Crystal record: CaGa2Al2 (C2/m)

This crystal was modelled from SrGa2Al2 (C2/m; itself made from SrAl4 by substitution) by replacing Sr by Ca.

How was it computed?
GPAW relaxed the cell in PBEsol, with GPAW's PBE PAW data sets, plane waves to 500 eV, Gaussian smearing of 0.1 eV. A copy was also relaxed with the machine-learned potential SevenNet-l3i5.

Computing times, on virtual CPUs of a shared server
Method | k-points | One run
PBEsol (GPAW) | 8×8×4 | 7.7 min on 2 CPUs
SevenNet-l3i5 | n/a | under 1 s on 1 CPU
One run is the wall time to compute the 10-atom cell from scratch, at fixed geometry with those k-points, plus any analysis of its bands, orbitals and charges, which differs between methods.

The density of states is a broadened average over interpolated bands, and can be 20% or more from the value at the Fermi level itself. In a related crystal, the density of states at E_F still moved on a denser k-mesh.

What does the calculation predict?
Property | Method and value
Formation energy (eV/atom) | PBEsol gives −0.278, SevenNet-l3i5 gives −0.306
Volume per atom (Å³) | PBEsol gives 20.38, SevenNet-l3i5 gives 21.00
Bulk modulus (GPa) | SevenNet-l3i5 gives 55
Density of states at E_F (states/eV per atom) | PBEsol gives 0.24

It has no band gap in PBEsol.

What is known of its stability?
At 0 K, SevenNet-l3i5 finds no imaginary vibration in a supercell of 80 atoms.

Where are the atoms?
The crystal is monoclinic (C2/m). Its primitive cell in POSCAR format:
CaGa2Al2
1.0
5.9309 -2.1514 -0.0453
5.9309 2.1514 -0.0453
-3.286 0 8.0124
Al Ga Ca
4 4 2
Direct
0.7477 0.7477 0.8878
0.2523 0.2523 0.1122
0.6149 0.6149 0.0702
0.3851 0.3851 0.9298
0.2488 0.2488 0.6144
0.6138 0.6138 0.5693
0.3862 0.3862 0.4307
0.7512 0.7512 0.3856
0.9991 0.9991 0.7459
0.0009 0.0009 0.2541